Relaxed structures: Y5Ge2O12

In Y5Ge2O12, every Ge atom was replaced by Si or Pb. Each began in the structure of Y5Ge2O12, and the atoms and the lattice relaxed within its symmetry.

Y5Ge2O12 (C2/m), relaxed in BEEF-vdW (VASP):
{"group": "C2/m", "cell": {"a": 12.34, "b": 5.805, "c": 7.274, "beta": 107.15}, "sites": [["Ge", "4h", 0, 0.2441, 0.5], ["O", "4i", 0, 0, 0.3208], ["O", "4i", 0.0006, 0.5, 0.3198], ["O", "8j", 0.153, 0.2495, 0.0753], ["O", "8j", 0.1601, 0.2603, 0.581], ["Y", "2a", 0, 0, 0], ["Y", "4i", 0.1941, 0.5, 0.3366], ["Y", "4i", 0.1943, 0.5, 0.8571]]}

Y5Si2O12 (C2/m), relaxed in PBEsol (VASP):
{"group": "C2/m", "cell": {"a": 12.024, "b": 5.562, "c": 7.13, "beta": 107.08}, "sites": [["O", "4i", 0.0005, 0.5, 0.3305], ["O", "4i", 0.0007, 0, 0.6699], ["O", "8j", 0.1531, 0.2551, 0.5754], ["O", "8j", 0.1536, 0.2496, 0.0782], ["Si", "4h", 0, 0.2442, 0.5], ["Y", "2a", 0, 0, 0], ["Y", "4i", 0.192, 0.5, 0.8555], ["Y", "4i", 0.1941, 0.5, 0.3377]]}

Y5Si2O12 (C2/m), relaxed in BEEF-vdW (VASP):
{"group": "C2/m", "cell": {"a": 12.146, "b": 5.646, "c": 7.237, "beta": 107.15}, "sites": [["O", "4i", 0.0006, 0.5, 0.3315], ["O", "4i", 0.0008, 0, 0.6684], ["O", "8j", 0.1521, 0.2552, 0.5748], ["O", "8j", 0.1536, 0.2498, 0.0785], ["Si", "4h", 0, 0.2436, 0.5], ["Y", "2a", 0, 0, 0], ["Y", "4i", 0.1913, 0.5, 0.8557], ["Y", "4i", 0.1941, 0.5, 0.3374]]}

Y5Pb2O12 (C2/m), unstable to distortion according to a learned potential, relaxed in PBEsol (VASP):
{"group": "C2/m", "cell": {"a": 12.504, "b": 6.082, "c": 7.357, "beta": 107.82}, "sites": [["O", "4i", 0.0013, 0.5, 0.2889], ["O", "4i", 0.0045, 0, 0.2979], ["O", "8j", 0.1535, 0.2501, 0.07], ["O", "8j", 0.1772, 0.2737, 0.5972], ["Pb", "4h", 0, 0.2464, 0.5], ["Y", "2a", 0, 0, 0], ["Y", "4i", 0.1945, 0.5, 0.3315], ["Y", "4i", 0.2025, 0.5, 0.8659]]}

Y5Pb2O12 (C2/m), unstable to distortion according to a learned potential, relaxed in BEEF-vdW (VASP):
{"group": "C2/m", "cell": {"a": 12.698, "b": 6.183, "c": 7.476, "beta": 107.67}, "sites": [["O", "4i", 0.0023, 0.5, 0.2909], ["O", "4i", 0.0052, 0, 0.298], ["O", "8j", 0.1536, 0.25, 0.0695], ["O", "8j", 0.1769, 0.2728, 0.598], ["Pb", "4h", 0, 0.2456, 0.5], ["Y", "2a", 0, 0, 0], ["Y", "4i", 0.1949, 0.5, 0.3322], ["Y", "4i", 0.2019, 0.5, 0.8651]]}

Y5Si2O12 (C2/m), held on the lattice of Y5Ge2O12, relaxed in r2SCAN (VASP):
{"group": "C2/m", "cell": {"a": 12.241, "b": 5.732, "c": 7.203, "beta": 107.12}, "sites": [["O", "4i", 0.0004, 0.5, 0.3324], ["O", "4i", 0.0013, 0, 0.6674], ["O", "8j", 0.1505, 0.2551, 0.5735], ["O", "8j", 0.1543, 0.249, 0.0797], ["Si", "4h", 0, 0.244, 0.5], ["Y", "2a", 0, 0, 0], ["Y", "4i", 0.1914, 0.5, 0.8557], ["Y", "4i", 0.1944, 0.5, 0.3379]]}

Y5Si2O12 (C2/m), held on the lattice of Y5Ge2O12, relaxed in PBEsol (VASP):
{"group": "C2/m", "cell": {"a": 12.185, "b": 5.712, "c": 7.166, "beta": 107.13}, "sites": [["O", "4i", 0.0004, 0.5, 0.331], ["O", "4i", 0.0013, 0, 0.6689], ["O", "8j", 0.1519, 0.2556, 0.5744], ["O", "8j", 0.1543, 0.249, 0.0793], ["Si", "4h", 0, 0.2443, 0.5], ["Y", "2a", 0, 0, 0], ["Y", "4i", 0.1922, 0.5, 0.8559], ["Y", "4i", 0.1946, 0.5, 0.3379]]}

Y5Si2O12 (C2/m), held on the lattice of Y5Ge2O12, relaxed in BEEF-vdW (VASP):
{"group": "C2/m", "cell": {"a": 12.34, "b": 5.805, "c": 7.273, "beta": 107.15}, "sites": [["O", "4i", 0.0004, 0.5, 0.3315], ["O", "4i", 0.0014, 0, 0.6678], ["O", "8j", 0.1506, 0.2556, 0.5734], ["O", "8j", 0.1543, 0.2491, 0.0798], ["Si", "4h", 0, 0.2435, 0.5], ["Y", "2a", 0, 0, 0], ["Y", "4i", 0.1914, 0.5, 0.8559], ["Y", "4i", 0.1943, 0.5, 0.3375]]}
